Relaxed structures: CsMoO3

Films of CsMoO3 were cut with (001) or (110) faces. Each has the bulk's composition, and bare surfaces. Indices refer to the conventional cell of the ordered crystal (P21/m). The in-plane lattice was held at the bulk's, and all atoms relaxed.

CsMoO3 (P21/m), spin-polarized, relaxed in r2SCAN (VASP):
{"group": "P2_1/m", "cell": {"a": 6.318, "b": 5.475, "c": 7.661, "beta": 110.43}, "sites": [["Cs", "2e", 0.0737, 0.75, 0.2616], ["Mo", "2e", 0.4218, 0.75, 0.9084], ["O", "2e", 0.2221, 0.75, 0.6849], ["O", "4f", 0.3408, 0.0018, 0.0562]]}

CsMoO3 (P21/m), spin-polarized, relaxed in PBEsol (VASP):
{"group": "P2_1/m", "cell": {"a": 6.251, "b": 5.448, "c": 7.544, "beta": 109.91}, "sites": [["Cs", "2e", 0.0694, 0.75, 0.2599], ["Mo", "2e", 0.4221, 0.75, 0.9079], ["O", "2e", 0.2219, 0.75, 0.6819], ["O", "4f", 0.3388, 0.0022, 0.0568]]}

CsMoO3 (P21/m), spin-polarized, relaxed in BLYP (SIESTA):
{"group": "P2_1/m", "cell": {"a": 6.445, "b": 5.571, "c": 7.818, "beta": 110.58}, "sites": [["Cs", "2e", 0.082, 0.75, 0.2635], ["Mo", "2e", 0.4254, 0.75, 0.9086], ["O", "2e", 0.2317, 0.75, 0.6828], ["O", "4f", 0.3377, 0.0018, 0.0513]]}

The (001) surface of CsMoO3 (P21/m), 14.2 Å film, spin-polarized, relaxed in r2SCAN (VASP):
20
Lattice="5.4745 0 0 0 6.3183 0 0 0 24.6074" pbc="T T F"
O 1.369 5.916 6.493
Cs 4.106 3.996 6.894
Mo 1.369 0.316 8.064
O 0.006 1.731 8.292
O 2.731 1.731 8.292
O 2.753 5.742 9.137
O 5.459 5.742 9.137
Mo 4.106 0.839 9.37
Cs 1.369 3.501 10.605
O 4.106 1.53 10.966
O 1.369 3.319 13.642
Cs 4.106 1.348 14.002
Mo 1.369 4.01 15.237
O 0.016 5.425 15.471
O 2.722 5.425 15.471
O 2.744 3.118 16.315
O 5.468 3.118 16.315
Mo 4.106 4.533 16.543
Cs 1.369 0.853 17.714
O 4.106 5.25 18.115

The (001) surface of CsMoO3 (P21/m), 14.2 Å film, spin-polarized, relaxed in PBEsol (VASP):
20
Lattice="5.4483 0 0 0 6.251 0 0 0 24.6074" pbc="T T F"
O 1.362 5.821 6.535
Cs 4.086 3.954 6.964
Mo 1.362 0.298 8.103
O 0.009 1.713 8.326
O 2.715 1.713 8.326
O 2.742 5.664 9.173
O 5.43 5.664 9.173
Mo 4.086 0.829 9.401
Cs 1.362 3.451 10.611
O 4.086 1.527 10.994
O 1.362 3.27 13.613
Cs 4.086 1.346 13.996
Mo 1.362 3.968 15.207
O 0.018 5.384 15.435
O 2.706 5.384 15.435
O 2.733 3.083 16.282
O 5.44 3.083 16.282
Mo 4.086 4.499 16.504
Cs 1.362 0.843 17.644
O 4.086 5.226 18.072

The (001) surface of CsMoO3 (P21/m), 14.2 Å film, spin-polarized, relaxed in BLYP (SIESTA):
20
Lattice="5.5707 0 0 0 6.4448 0 0 0 24.6074" pbc="T T F"
O 1.393 6.078 6.391
Cs 4.178 4.067 6.801
Mo 1.393 0.351 7.995
O 0.007 1.784 8.238
O 2.779 1.784 8.238
O 2.802 5.875 9.069
O 5.554 5.875 9.069
Mo 4.178 0.862 9.316
Cs 1.393 3.628 10.599
O 4.178 1.549 10.948
O 1.393 3.397 13.659
Cs 4.178 1.318 14.008
Mo 1.393 4.083 15.291
O 0.017 5.516 15.538
O 2.769 5.516 15.538
O 2.792 3.162 16.37
O 5.564 3.162 16.37
Mo 4.178 4.595 16.612
Cs 1.393 0.879 17.807
O 4.178 5.312 18.217

The (110) surface of CsMoO3 (P21/m), 8.0 Å film, spin-polarized, relaxed in r2SCAN (VASP):
20
Lattice="7.6607 -0.0203 0 -2.182 8.0703 0 0 0 19.7193" pbc="T T F"
O -0.52 5.337 6.327
Cs 5.967 2.377 7.054
O 0.537 0.186 7.254
Mo -1.426 6.317 7.453
O 3.144 1.681 8
O 4.865 5.48 8.195
Cs 1.98 4.905 8.386
Mo 1.751 0.885 8.647
O -0.217 6.979 8.79
O 0.405 2.238 9.097
O 1.747 0.874 10.622
O 0.187 4.202 10.929
Mo 0.401 2.226 11.072
Cs 5.651 6.256 11.334
O 2.766 5.682 11.524
O 6.669 1.41 11.719
Mo 1.396 4.865 12.267
O 1.615 2.925 12.466
Cs 3.846 0.714 12.665
O 0.49 5.845 13.392

The (110) surface of CsMoO3 (P21/m), 8.0 Å film, spin-polarized, relaxed in PBEsol (VASP):
20
Lattice="7.5438 -0.0005 0 -2.1281 8.0144 0 0 0 19.7193" pbc="T T F"
O -0.523 5.27 6.347
Cs 5.893 2.39 7.06
O 0.531 0.197 7.249
Mo -1.395 6.283 7.47
O 3.12 1.71 7.997
O 4.774 5.491 8.223
Cs 1.95 4.86 8.423
Mo 1.735 0.897 8.644
O -0.171 6.943 8.784
O 0.382 2.223 9.106
O 1.746 0.874 10.613
O 0.17 4.169 10.935
Mo 0.392 2.201 11.075
Cs 5.593 6.251 11.296
O 2.769 5.62 11.496
O 6.552 1.386 11.722
Mo 1.394 4.828 12.25
O 1.596 2.9 12.47
Cs 3.778 0.707 12.659
O 0.522 5.842 13.372

The (110) surface of CsMoO3 (P21/m), 8.0 Å film, spin-polarized, relaxed in BLYP (SIESTA):
20
Lattice="7.8201 -0.0306 0 -2.2379 8.2197 0 0 0 19.7193" pbc="T T F"
O -0.579 5.416 6.301
Cs 6.083 2.392 7.072
O 0.578 0.19 7.196
Mo -1.48 6.448 7.433
O 3.23 1.681 8.004
O 4.915 5.637 8.18
Cs 2.015 5.039 8.344
Mo 1.79 0.89 8.638
O -0.246 7.103 8.794
O 0.429 2.276 9.073
O 1.764 0.889 10.646
O 0.201 4.282 10.925
Mo 0.403 2.275 11.081
Cs 5.76 6.315 11.375
O 2.86 5.717 11.539
O 6.783 1.454 11.715
Mo 1.435 4.937 12.287
O 1.615 2.975 12.523
Cs 3.93 0.742 12.648
O 0.534 5.969 13.418
